Relaxed structures: GeSe

Biaxial strain was applied to GeSe in the (100) plane. Positive strain is tensile. The atoms and the rest of the lattice relaxed, so that the only stress is the imposed one.

GeSe (Pnma), -1% biaxial strain in the (100) plane, relaxed in rev-vdW-DF2 (VASP):
{"group": "Pnma", "cell": {"a": 11.109, "b": 3.859, "c": 4.328}, "sites": [["Ge", "4c", 0.1257, 0.25, 0.11], ["Se", "4c", 0.1446, 0.75, 0.5109]]}

GeSe (Pnma), -2% biaxial strain in the (100) plane, relaxed in rev-vdW-DF2 (VASP):
{"group": "Pnma", "cell": {"a": 11.14, "b": 3.82, "c": 4.284}, "sites": [["Ge", "4c", 0.1258, 0.25, 0.1074], ["Se", "4c", 0.1445, 0.75, 0.5143]]}

GeSe (Pnma), -3% biaxial strain in the (100) plane, relaxed in rev-vdW-DF2 (VASP):
{"group": "Pnma", "cell": {"a": 11.163, "b": 3.781, "c": 4.241}, "sites": [["Ge", "4c", 0.1255, 0.25, 0.1053], ["Se", "4c", 0.1445, 0.75, 0.5177]]}

GeSe (Pnma), -3% biaxial strain in the (100) plane, other dimensions held, relaxed in rev-vdW-DF2 (VASP):
{"group": "Pnma", "cell": {"a": 11.076, "b": 3.781, "c": 4.241}, "sites": [["Ge", "4c", 0.1242, 0.25, 0.1043], ["Se", "4c", 0.1443, 0.75, 0.516]]}
